Relaxed structures: Ag2SnSeTe2

In Ag2SnSeTe2, every Sn atom was replaced by Si, Ge or Pb. Each began in the structure of Ag2SnSeTe2, and the atoms and the lattice relaxed within its symmetry.

Ag2SnSeTe2 (Cmc21), relaxed in r2SCAN:
{"group": "Cmc2_1", "cell": {"a": 13.546, "b": 7.692, "c": 7.286}, "sites": [["Ag", "8b", 0.1569, 0.1685, 0.0002], ["Se", "4a", 0, 0.3397, 0.1366], ["Sn", "4a", 0, 0.3405, 0.5057], ["Te", "8b", 0.1672, 0.1746, 0.6203]]}

Ag2SnSeTe2 (Cmc21), relaxed in PBEsol:
{"group": "Cmc2_1", "cell": {"a": 13.374, "b": 7.579, "c": 7.219}, "sites": [["Ag", "8b", 0.1581, 0.1726, 0.0006], ["Se", "4a", 0, 0.3341, 0.1317], ["Sn", "4a", 0, 0.3391, 0.5043], ["Te", "8b", 0.1689, 0.1692, 0.6231]]}

Ag2SnSeTe2 (Cmc21), relaxed in r2SCAN+D3(BJ):
{"group": "Cmc2_1", "cell": {"a": 13.449, "b": 7.634, "c": 7.243}, "sites": [["Ag", "8b", 0.1561, 0.1685, 0.9998], ["Se", "4a", 0, 0.339, 0.1368], ["Sn", "4a", 0, 0.3401, 0.506], ["Te", "8b", 0.1679, 0.1744, 0.6205]]}

Ag2GeSeTe2 (Cmc21), relaxed in r2SCAN+D3(BJ):
{"group": "Cmc2_1", "cell": {"a": 13.162, "b": 7.484, "c": 7.017}, "sites": [["Ag", "8b", 0.1516, 0.1653, 0.001], ["Ge", "4a", 0, 0.35, 0.5103], ["Se", "4a", 0, 0.351, 0.1495], ["Te", "8b", 0.1614, 0.188, 0.6107]]}

Ag2PbSeTe2 (Cmc21), relaxed in PBEsol:
{"group": "Cmc2_1", "cell": {"a": 13.549, "b": 7.589, "c": 7.37}, "sites": [["Ag", "8b", 0.1621, 0.1755, 0.0025], ["Pb", "4a", 0, 0.3338, 0.4954], ["Se", "4a", 0, 0.3193, 0.1145], ["Te", "8b", 0.1745, 0.1595, 0.6342]]}

Ag2PbSeTe2 (Cmc21), held on the lattice of Ag2SnSeTe2, relaxed in r2SCAN:
{"group": "Cmc2_1", "cell": {"a": 13.55, "b": 7.69, "c": 7.287}, "sites": [["Ag", "8b", 0.1605, 0.176, 0.0037], ["Pb", "4a", 0, 0.3321, 0.4995], ["Se", "4a", 0, 0.3295, 0.1195], ["Te", "8b", 0.1725, 0.1606, 0.6285]]}

Ag2PbSeTe2 (Cmc21), held on the lattice of Ag2SnSeTe2, relaxed in PBEsol:
{"group": "Cmc2_1", "cell": {"a": 13.377, "b": 7.576, "c": 7.223}, "sites": [["Ag", "8b", 0.1611, 0.1781, 0.003], ["Pb", "4a", 0, 0.3312, 0.4983], ["Se", "4a", 0, 0.3238, 0.1151], ["Te", "8b", 0.175, 0.1557, 0.632]]}
